Relaxed structures: LaMnGe

In LaMnGe, every Ge atom was replaced by Si, Ga or Pb. Each began in the structure of LaMnGe, and the atoms and the lattice relaxed within its symmetry.

LaMnGe (P4/nmm), spin-polarized, relaxed in TM (VASP):
{"group": "P4/nmm", "origin": 2, "cell": {"a": 4.074, "c": 7.47}, "sites": [["Ge", "2c", 0.25, 0.25, 0.194], ["La", "2c", 0.25, 0.25, 0.6746], ["Mn", "2a", 0.25, 0.75, 0]]}

LaMnGe (P4/nmm), spin-polarized, relaxed in HSE06 (our DFT code) (doubtful):
{"group": "P4/nmm", "origin": 2, "cell": {"a": 4.317, "c": 7.661}, "sites": [["Ge", "2c", 0.25, 0.25, 0.2195], ["La", "2c", 0.25, 0.25, 0.6589], ["Mn", "2a", 0.25, 0.75, 0]]}

LaMnSi (P4/nmm), spin-polarized, relaxed in r2SCAN (our DFT code) (doubtful):
{"group": "P4/nmm", "origin": 2, "cell": {"a": 4.334, "c": 7.115}, "sites": [["La", "2c", 0.25, 0.25, 0.6699], ["Mn", "2a", 0.25, 0.75, 0], ["Si", "2c", 0.25, 0.25, 0.1978]]}

LaMnSi (P4/nmm), spin-polarized, relaxed in HSE06 (our DFT code) (doubtful):
{"group": "P4/nmm", "origin": 2, "cell": {"a": 4.277, "c": 7.571}, "sites": [["La", "2c", 0.25, 0.25, 0.6595], ["Mn", "2a", 0.25, 0.75, 0], ["Si", "2c", 0.25, 0.25, 0.2139]]}

LaMnGa (P4/nmm), spin-polarized, not the ground state, relaxed in r2SCAN (our DFT code) (doubtful):
{"group": "P4/nmm", "origin": 2, "cell": {"a": 4.428, "c": 7.237}, "sites": [["Ga", "2c", 0.25, 0.25, 0.1971], ["La", "2c", 0.25, 0.25, 0.6671], ["Mn", "2a", 0.25, 0.75, 0]]}

LaMnGa (P4/nmm), spin-polarized, not the ground state, relaxed in TM (VASP) (doubtful):
{"group": "P4/nmm", "origin": 2, "cell": {"a": 4.321, "c": 7.08}, "sites": [["Ga", "2c", 0.25, 0.25, 0.1908], ["La", "2c", 0.25, 0.25, 0.6713], ["Mn", "2a", 0.25, 0.75, 0]]}

LaMnGa (P4/nmm), spin-polarized, not the ground state, relaxed in HSE06 (our DFT code) (doubtful):
{"group": "P4/nmm", "origin": 2, "cell": {"a": 4.488, "c": 7.308}, "sites": [["Ga", "2c", 0.25, 0.25, 0.2106], ["La", "2c", 0.25, 0.25, 0.6638], ["Mn", "2a", 0.25, 0.75, 0]]}

LaMnPb (P4/nmm), spin-polarized, not the ground state, relaxed in TM (VASP):
{"group": "P4/nmm", "origin": 2, "cell": {"a": 4.649, "c": 7.29}, "sites": [["La", "2c", 0.25, 0.25, 0.6866], ["Mn", "2a", 0.25, 0.75, 0], ["Pb", "2c", 0.25, 0.25, 0.2216]]}

LaMnSi (P4/nmm), held on the lattice of LaMnGe, spin-polarized, relaxed in PBEsol (our DFT code):
{"group": "P4/nmm", "origin": 2, "cell": {"a": 4.057, "c": 7.447}, "sites": [["La", "2c", 0.25, 0.25, 0.6852], ["Mn", "2a", 0.25, 0.75, 0], ["Si", "2c", 0.25, 0.25, 0.1705]]}

LaMnSi (P4/nmm), held on the lattice of LaMnGe, spin-polarized, relaxed in r2SCAN (our DFT code) (doubtful):
{"group": "P4/nmm", "origin": 2, "cell": {"a": 4.369, "c": 7.247}, "sites": [["La", "2c", 0.25, 0.25, 0.6723], ["Mn", "2a", 0.25, 0.75, 0], ["Si", "2c", 0.25, 0.25, 0.1967]]}

LaMnSi (P4/nmm), held on the lattice of LaMnGe, spin-polarized, relaxed in TM (VASP):
{"group": "P4/nmm", "origin": 2, "cell": {"a": 4.058, "c": 7.654}, "sites": [["La", "2c", 0.25, 0.25, 0.6839], ["Mn", "2a", 0.25, 0.75, 0], ["Si", "2c", 0.25, 0.25, 0.1744]]}

LaMnSi (P4/nmm), held on the lattice of LaMnGe, spin-polarized, relaxed in HSE06 (our DFT code) (doubtful):
{"group": "P4/nmm", "origin": 2, "cell": {"a": 4.317, "c": 7.659}, "sites": [["La", "2c", 0.25, 0.25, 0.6616], ["Mn", "2a", 0.25, 0.75, 0], ["Si", "2c", 0.25, 0.25, 0.2126]]}
